Crystal record: KSc2CuO4 (C2/m)

KSc2CuO4 was modelled from KSc2AgO4 (C2/m; itself made from ScAgO2 by substitution) by replacing Ag by Cu.

We optimised the atoms and lattice with plane-wave PBEsol in VASP, keeping the symmetry.

Computing times, on virtual CPUs of a shared server
Method | k-points | One run
PBEsol (VASP) | 8×5×8 | 5.8 min on 1 CPU
One run is the wall time to compute the 8-atom cell from scratch, at fixed geometry with those k-points, plus any analysis of its bands, orbitals and charges, which differs between methods.

The crystal is monoclinic, C2/m (No. 12), with a = 12.937 Å, b = 3.171 Å, c = 5.824 Å, β = 108.7°. Its sites are O 4i (0.1223, 0, 0.268), 4i (0.3154, 0, 0.175); K 2d (0, 1/2, 1/2); Sc 4i (0.7109, 0, 0.180); Cu 2a (0, 0, 0). Sc has 5 O at 1.99 to 2.11 Å.

Property | PBEsol
Band gap (eV) | 2.28
Formation energy (eV/atom) | −2.529
Volume per atom (Å³) | 14.14
Bulk modulus (GPa) | 40
Harmonic-mean electron mass (m_e) | 0.593
Shear modulus (GPa) | 26
Debye temperature from elasticity (K) | 361
Highest TO phonon at Γ (cm⁻¹) | 593

In PBEsol the gap is indirect; the valence edge is mainly Cu d. PBEsol in the program Quantum ESPRESSO has no result, as it relaxes the parent to another structure. The machine-learned potential MACE-MPA-0 has no result, as it relaxes the crystal to another structure.

At 0 K, PBEsol finds no imaginary vibration at the zone centre.